Crystal record: Ag5Cu4 (Fmm2)

The starting structure is a calculated one from the Open Quantum Materials Database.

The geometry is from r2SCAN (our DFT code, 500 eV cutoff) under symmetry constraints. Values from PBEsol (our DFT code) and the machine-learned potential PET-OMat-S follow a separate relaxation.

Computing times, on virtual CPUs of a shared AMD EPYC server
Method | k-points | One run
r2SCAN (our DFT code) | 8×8×8 | 3.2 min on 1 CPU
r2SCAN (VASP) | 8×8×8 | not given
PBEsol (our DFT code) | 8×8×8 | 93 s on 1 CPU
r2SCAN+SOC (our DFT code) | 8×8×8 | 3.1 min on 4 CPUs
SCAN+rVV10 (VASP) | 8×8×8 | not given
HSE06 (our DFT code) | 8×8×8 | 2.5 min on 16 CPUs
PET-OMat-S | n/a | under 1 s on 1 CPU
One run is the wall time to compute the 9-atom cell from scratch, at fixed geometry with those k-points, plus any analysis of its bands, orbitals and charges, which differs between methods.

The density of states is a broadened average over interpolated bands, and can be 20% or more from the value at the Fermi level itself.

{"space_group": "Fmm2 (No. 42)", "abc_angstrom": [3.916, 11.845, 11.453], "angles": [90, 90, 90], "sites": [["Cu", "4a", 0, 0, 0.0004], ["Cu", "4a", 0, 0, 0.6494], ["Cu", "8c", 0, 0.1614, 0.4993], ["Ag", "4a", 0, 0, 0.3336], ["Ag", "8c", 0, 0.1629, 0.1543], ["Ag", "8c", 0, 0.3341, 0.3386]]}

At 0 K, PBEsol finds no imaginary vibration at the zone centre. In r2SCAN it is unstable against its elements.

Formation energy (eV/atom): r2SCAN gives 0.102, PBEsol gives 0.086, PET-OMat-S gives 0.086
Volume per atom (Å³): r2SCAN gives 14.76, PBEsol gives 14.37, PET-OMat-S gives 15.18
Bulk modulus (GPa): PBEsol gives 134, PET-OMat-S gives 105
Density of states at E_F (states/eV per atom): r2SCAN gives 0.25, PBEsol gives 0.27
Shear modulus (GPa): PBEsol gives 38, PET-OMat-S gives 26
Debye temperature from elasticity (K): PBEsol gives 267, PET-OMat-S gives 224
Highest phonon at Γ (cm⁻¹): PBEsol gives 203, PET-OMat-S gives 186

It has no band gap in r2SCAN. It has none in HSE06 either.